Relaxed structures: Ge3Si3N8

In Ge3Si3N8, every Ge atom was replaced by Zr or Hf. Each began in the structure of Ge3Si3N8, and the atoms and the lattice relaxed within its symmetry.

Zr3Si3N8 (R-3m), held on the lattice of Ge3Si3N8, relaxed in PBE (Quantum ESPRESSO):
{"group": "R-3m", "cell": {"a": 5.677, "c": 13.983}, "sites": [["N", "6c", 0, 0, 0.266], ["N", "18h", 0.0275, 0.5138, 0.2659], ["Si", "9e", 0, 0.5, 0], ["Zr", "3b", 0, 0, 0.5], ["Zr", "6c", 0, 0, 0.1228]]}
